Relaxed structures: Co3Si

One point defect at a time was put into Co3Si: Si vacancy; Si-on-Co antisite (next to 8 Co); Si-on-Co antisite (next to 4 Co and 4 Si). The perfect cell has 32 atoms. Its lattice was held, and the atoms relaxed.

Co3Si (Fm-3m), spin-polarized, relaxed in PBEsol:
{"group": "Fm-3m", "cell": {"a": 5.507}, "sites": [["Co", "4a", 0, 0, 0], ["Co", "8c", 0.25, 0.25, 0.25], ["Si", "4b", 0, 0, 0.5]]}

A neutral Si vacancy in Co3Si (Fm-3m), 32-atom cell, spin-polarized, relaxed in PBEsol:
{"group": "Fm-3m", "cell": {"a": 11.015}, "sites": [["Co", "8c", 0.25, 0.25, 0.25], ["Co", "24e", 0, 0, 0.2553], ["Co", "32f", 0.1235, 0.1235, 0.1235], ["Co", "32f", 0.1245, 0.1245, 0.3755], ["Si", "4a", 0, 0, 0], ["Si", "24d", 0, 0.25, 0.25]]}

A neutral Si-on-Co antisite (next to 8 Co) in Co3Si (Fm-3m), 32-atom cell, spin-polarized, relaxed in PBEsol:
{"group": "Fm-3m", "cell": {"a": 11.015}, "sites": [["Co", "4b", 0, 0, 0.5], ["Co", "24d", 0, 0.25, 0.25], ["Co", "32f", 0.1215, 0.1215, 0.1215], ["Co", "32f", 0.126, 0.126, 0.374], ["Si", "4a", 0, 0, 0], ["Si", "8c", 0.25, 0.25, 0.25], ["Si", "24e", 0, 0, 0.2545]]}

A neutral Si-on-Co antisite (next to 4 Co and 4 Si) in Co3Si (Fm-3m), 32-atom cell, spin-polarized, relaxed in PBEsol:
{"group": "F-43m", "cell": {"a": 11.015}, "sites": [["Co", "4b", 0, 0, 0.5], ["Co", "4c", 0.25, 0.25, 0.25], ["Co", "4d", 0.25, 0.25, 0.75], ["Co", "16e", 0.1146, 0.1146, 0.1146], ["Co", "16e", 0.1252, 0.1252, 0.6252], ["Co", "24f", 0, 0, 0.2573], ["Co", "24g", 0.0021, 0.25, 0.25], ["Si", "4a", 0, 0, 0], ["Si", "16e", 0.1284, 0.1284, 0.3716], ["Si", "16e", 0.1292, 0.1292, 0.8708]]}
